Tetragonal CaCoRuGe2 from first principles

The starting structure is a calculated one, made by putting other elements into a structure from the Materials Project or the Crystallography Open Database and relaxing it with the learned potential PET-OMat.

We optimised the atoms and lattice with plane-wave r2SCAN in our DFT code, keeping the symmetry. For comparison we relaxed it with PBEsol (our DFT code).

Computing times, on virtual CPUs of a shared AMD EPYC server
Method | k-points | One run
r2SCAN (our DFT code) | 9×9×9 | 59 s on 1 CPU
PBEsol (our DFT code) | 9×9×9 | 45 s on 1 CPU
SCAN (GPAW) | 9×9×9 | not given
HSE06 (our DFT code) | 7×7×7 | 54 s on 4 CPUs
HSE12 (our DFT code) | 7×7×7 | 62 s on 4 CPUs
PBEsol+DMFT (w2dynamics) | 12×12×12 | not given
One run is the wall time to compute the 5-atom cell from scratch, at fixed geometry with those k-points, plus any analysis of its bands, orbitals and charges, which differs between methods. DMFT's k-points and times are for primitive cells, which can have fewer atoms, and one run covers its bands and all the iterations of its loop.

The properties listed below are for a state with no moment on Co. The plasma energy is the unscreened one, from the bands' slopes on the Fermi surface, which was sampled on a fine grid of its own, and not on the k-mesh. It is not the plasmon's energy, which is shifted by transitions between bands. Among metals that have been measured, Drude fits to optical data mostly come within 10% of such values for simple and noble metals. They are up to about 40% lower for transition metals and their compounds, and lower still for strongly correlated ones. The mean over directions is a root mean square. The resistivity is only the part that phonons cause in a perfect, ordered crystal, by the Boltzmann equation with harmonic phonons and no thermal expansion. In tests, half of 74 compounds measured 1.1 to 2 times r2SCAN's value, or 1.2 to 2.1 times PBEsol's, in part from their defects. A quarter measured more, carbides often several times as much, and a few about a third less than was computed. The mean over directions is the inverse of the mean conductivity, and is near a polycrystal's value.

Tetragonal, I-4m2 (No. 119), with a = 4.091 Å, c = 10.205 Å
Ca 2a (0, 0, 0)
Co 2c (0, 1/2, 1/4)
Ge 4e (0, 0, 0.3682)
Ru 2d (1/2, 0, 1/4)

Property | r2SCAN | PBEsol
Formation energy (eV/atom) | −0.475 | −0.506
Volume per atom (Å³) | 17.08 | 16.77
Resistivity from phonons at 300 K (mean over directions), in μΩ cm | 28.2 | 26.2
Drude plasma energy (mean over directions), in eV | 3.66 | 3.68

It has no band gap in r2SCAN, and the states at the Fermi level are mainly Co d and Ru d. It has none in HSE06 or HSE12 either. GAM in the program VASP disagrees on the formation energy, giving −0.147 eV/atom. Dynamical mean-field theory (PBEsol+DMFT in w2dynamics; U = 7.3 eV and J = 0.88 eV on Co d; U = 4.7 eV and J = 0.62 eV on Ru d) describes the paramagnet at 600 K. Such results depend on U and J. The paramagnet is a Fermi liquid. It has a mass enhancement of 1.2 and no large unscreened d moment.

At 0 K, r2SCAN finds no imaginary vibration in a supercell of 320 atoms.